Monoclinic TaNb3B4 from first principles

TaNb3B4 was modelled from NbB (Cmcm) by replacing 25% of the Nb by Ti in an ordered pattern, then replacing Ti by Ta.

The geometry is from r2SCAN (500 eV cutoff) under symmetry constraints. Values from the hybrid HSE06, PBEsol and the machine-learned potential PET-OMat-S follow a separate relaxation.

Computing times, on virtual CPUs of a shared AMD EPYC server
Method | k-points | One run
r2SCAN | 8×8×8 | 1.7 min on 1 CPU
PBEsol | 8×8×8 | 71 s on 1 CPU
r2SCAN+SOC | 8×8×8 | 2.1 min on 2 CPUs
HISS | 7×7×7 | 1.7 min on 4 CPUs
HSE06 | 7×7×7 | 1.8 min on 4 CPUs
PET-OMat-S | n/a | under 1 s on 1 CPU
PBEsol+DMFT (w2dynamics) | 8×8×8 | not given
One run is the wall time to compute the 8-atom cell from scratch, at fixed geometry with those k-points, plus any analysis of its bands, orbitals and charges, which differs between methods. DMFT's k-points and times are for primitive cells, which can have fewer atoms, and one run covers its bands and all the iterations of its loop.

HSE06 tends to make a metal's bands too wide and its moments too large, so a GGA is often nearer to measurement. The density of states is a broadened average over interpolated bands, and can be 20% or more from the value at the Fermi level itself.

Formation energy (eV/atom): r2SCAN gives −0.862, HSE06 gives −0.939, PBEsol gives −0.857, PET-OMat-S gives −0.774
Volume per atom (Å³): r2SCAN gives 11.37, HSE06 gives 11.24, PBEsol gives 11.19, PET-OMat-S gives 11.52
Bulk modulus (GPa): HSE06 gives 291, PBEsol gives 284, PET-OMat-S gives 262
Density of states at E_F (states/eV per atom): r2SCAN gives 0.24, HSE06 gives 0.21, PBEsol gives 0.25
Shear modulus (GPa): HSE06 gives 224, PBEsol gives 217, PET-OMat-S gives 193
Debye temperature from elasticity (K): HSE06 gives 719, PBEsol gives 708, PET-OMat-S gives 672

It has no band gap in r2SCAN, and the states at the Fermi level are mainly Nb d. It has none in HISS or HSE06 either. Dynamical mean-field theory (PBEsol+DMFT in w2dynamics; U = 3 eV and J = 0.48 eV on Nb d) describes the paramagnet at 600 K. Such results depend on U and J. The paramagnet is a Fermi liquid. It has a mass enhancement of 1.1 and no large unscreened d moment.

At 0 K, r2SCAN finds no imaginary vibration at the zone centre.

The crystal is monoclinic (Cm). Its primitive cell in fractional coordinates:
a, b, c = 4.566, 4.566, 4.665 Å; α, β, γ = 104.74°, 75.26°, 92.3°
B 0.3452 0.9048 0.1184
B 0.8461 0.4039 0.1163
B 0.6545 0.0955 0.8822
B 0.1545 0.5955 0.8822
Ta 0.1975 0.0525 0.7099
Nb 0.6975 0.5525 0.7093
Nb 0.8024 0.9476 0.2909
Nb 0.3024 0.4476 0.2909